TlCdFBr2 (P21/m)

The starting structure is a calculated one from the Alexandria database (agm005000941).

Method
r2SCAN+rVV10: meta-GGA DFT (our DFT code), gave the structure
HSE06: hybrid DFT (our DFT code), at the r2SCAN+rVV10 geometry
rVV10: plane-wave DFT (our DFT code), relaxed for itself

Computing times, on virtual CPUs of a shared AMD EPYC server
Method | k-points | One run
r2SCAN+rVV10 (our DFT code) | 4×7×3 | 66 s on 1 CPU
r2SCAN+rVV10 (VASP) | 4×7×3 | not given
rVV10 (our DFT code) | 4×7×3 | 58 s on 1 CPU
r2SCAN (our DFT code) | 4×7×3 | 46 s on 1 CPU
TASK (VASP) | 4×7×3 | not given
Hartree-Fock (VASP) | 2×4×2 | not given
HSE06 (our DFT code) | 2×4×2 | 81 s on 1 CPU
HSE06+BSE (VASP) | 4×7×3 | not given
One run is the wall time to compute the 10-atom cell from scratch, at fixed geometry with those k-points, plus any analysis of its bands, orbitals and charges, which differs between methods. The time of a method with +BSE in its name includes its semilocal bands and screening, but not the run whose gap it borrows.

Spin-orbit coupling is left out of the properties listed below, though the crystal holds Tl. The formation energy's elemental references include the Br2 molecule.

Structure
The crystal is monoclinic (P21/m). Its primitive cell in fractional coordinates:
a, b, c = 7.938, 4.045, 9.784 Å; α, β, γ = 90°, 121.67°, 90°
F 0.9388 0.75 0.8594
F 0.0612 0.25 0.1406
Br 0.224 0.75 0.5043
Br 0.776 0.25 0.4957
Br 0.7125 0.75 0.1295
Br 0.2875 0.25 0.8705
Cd 0.0421 0.75 0.6902
Cd 0.9579 0.25 0.3098
Tl 0.2705 0.75 0.1503
Tl 0.7295 0.25 0.8497

Tl has 3 F at 2.59 to 2.68 Å; Cd has 5 Br at 2.72 to 2.85 and 1 F at 2.20 Å.

Properties
Property | r2SCAN+rVV10 | HSE06 | rVV10
Band gap (eV) | 3.64 | 4.22 | 2.83
Formation energy (eV/atom) | −1.540 | n/a | −1.437
Volume per atom (Å³) | 26.73 | n/a | 27.23
Bulk modulus (GPa) | n/a | n/a | 20
Harmonic-mean electron mass (m_e) | 0.508 | n/a | 0.550

In r2SCAN+rVV10 the gap is nearly direct; the valence edge is mainly Br p and Tl s. Hartree-Fock typically makes a semiconductor's gap 5.9 eV too wide. Hartree-Fock in the program VASP disagrees on the band gap, giving 10.26 eV. Excitons were added by the Bethe-Salpeter equation (HSE06+BSE, in VASP), on PBEsol bands moved rigidly to the gap of HSE06. The equation's k-mesh and limited bands can put its refractive index 5% off, or 10% near the absorption edge. HSE06's gap is often 1 to 3 eV too narrow in a wide-gap crystal, and about 1 eV in a thin film, which puts the excitons too low by as much, and an index up to 15% too high. In HSE06+BSE, the mean refractive index at 589 nm is 2.26.

Stability
At 0 K, r2SCAN+rVV10 finds no imaginary vibration at the zone centre.